Relaxed structures: PbCd2SnTe4

In PbCd2SnTe4, every Te atom was replaced by S or Se. Each began in the structure of PbCd2SnTe4, and the atoms and the lattice relaxed within its symmetry.

PbCd2SnTe4 (Pmmm), unstable to distortion according to a learned potential, relaxed in PBEsol (VASP):
{"group": "Pmmm", "cell": {"a": 4.371, "b": 6.181, "c": 8.752}, "sites": [["Cd", "2q", 0, 0, 0.2507], ["Pb", "1h", 0.5, 0.5, 0.5], ["Sn", "1f", 0.5, 0.5, 0], ["Te", "1b", 0.5, 0, 0], ["Te", "1d", 0.5, 0, 0.5], ["Te", "2r", 0, 0.5, 0.2433]]}

PbCd2SnTe4 (Pmmm), unstable to distortion according to a learned potential, relaxed in mBEEF (VASP):
{"group": "Pmmm", "cell": {"a": 4.413, "b": 6.234, "c": 8.827}, "sites": [["Cd", "2q", 0, 0, 0.2531], ["Pb", "1h", 0.5, 0.5, 0.5], ["Sn", "1f", 0.5, 0.5, 0], ["Te", "1b", 0.5, 0, 0], ["Te", "1d", 0.5, 0, 0.5], ["Te", "2r", 0, 0.5, 0.2436]]}

PbCd2SnTe4 (Pmmm), unstable to distortion according to a learned potential, relaxed in LDA (SIESTA):
{"group": "Pmmm", "cell": {"a": 4.324, "b": 6.121, "c": 8.658}, "sites": [["Cd", "2q", 0, 0, 0.2506], ["Pb", "1h", 0.5, 0.5, 0.5], ["Sn", "1f", 0.5, 0.5, 0], ["Te", "1b", 0.5, 0, 0], ["Te", "1d", 0.5, 0, 0.5], ["Te", "2r", 0, 0.5, 0.2438]]}

PbCd2SnS4 (Pmmm), unstable to distortion according to a learned potential, relaxed in PBEsol (VASP):
{"group": "Pmmm", "cell": {"a": 3.966, "b": 5.612, "c": 7.958}, "sites": [["Cd", "2q", 0, 0, 0.2495], ["Pb", "1h", 0.5, 0.5, 0.5], ["S", "1b", 0.5, 0, 0], ["S", "1d", 0.5, 0, 0.5], ["S", "2r", 0, 0.5, 0.2414], ["Sn", "1f", 0.5, 0.5, 0]]}

PbCd2SnS4 (Pmmm), unstable to distortion according to a learned potential, relaxed in mBEEF (VASP):
{"group": "Pmmm", "cell": {"a": 4.029, "b": 5.698, "c": 8.058}, "sites": [["Cd", "2q", 0, 0, 0.2492], ["Pb", "1h", 0.5, 0.5, 0.5], ["S", "1b", 0.5, 0, 0], ["S", "1d", 0.5, 0, 0.5], ["S", "2r", 0, 0.5, 0.2425], ["Sn", "1f", 0.5, 0.5, 0]]}

PbCd2SnS4 (Pmmm), unstable to distortion according to a learned potential, relaxed in LDA (SIESTA):
{"group": "Pmmm", "cell": {"a": 3.933, "b": 5.566, "c": 7.893}, "sites": [["Cd", "2q", 0, 0, 0.2495], ["Pb", "1h", 0.5, 0.5, 0.5], ["S", "1b", 0.5, 0, 0], ["S", "1d", 0.5, 0, 0.5], ["S", "2r", 0, 0.5, 0.2416], ["Sn", "1f", 0.5, 0.5, 0]]}

PbCd2SnSe4 (Pmmm), unstable to distortion according to a learned potential, relaxed in PBEsol (VASP):
{"group": "Pmmm", "cell": {"a": 4.124, "b": 5.826, "c": 8.258}, "sites": [["Cd", "2q", 0, 0, 0.2504], ["Pb", "1h", 0.5, 0.5, 0.5], ["Se", "1b", 0.5, 0, 0], ["Se", "1d", 0.5, 0, 0.5], ["Se", "2r", 0, 0.5, 0.2423], ["Sn", "1f", 0.5, 0.5, 0]]}

PbCd2SnSe4 (Pmmm), unstable to distortion according to a learned potential, relaxed in mBEEF (VASP):
{"group": "Pmmm", "cell": {"a": 4.174, "b": 5.905, "c": 8.362}, "sites": [["Cd", "2q", 0, 0, 0.2501], ["Pb", "1h", 0.5, 0.5, 0.5], ["Se", "1b", 0.5, 0, 0], ["Se", "1d", 0.5, 0, 0.5], ["Se", "2r", 0, 0.5, 0.2428], ["Sn", "1f", 0.5, 0.5, 0]]}

PbCd2SnSe4 (Pmmm), unstable to distortion according to a learned potential, relaxed in LDA (SIESTA):
{"group": "Pmmm", "cell": {"a": 4.094, "b": 5.785, "c": 8.197}, "sites": [["Cd", "2q", 0, 0, 0.2506], ["Pb", "1h", 0.5, 0.5, 0.5], ["Se", "1b", 0.5, 0, 0], ["Se", "1d", 0.5, 0, 0.5], ["Se", "2r", 0, 0.5, 0.2428], ["Sn", "1f", 0.5, 0.5, 0]]}
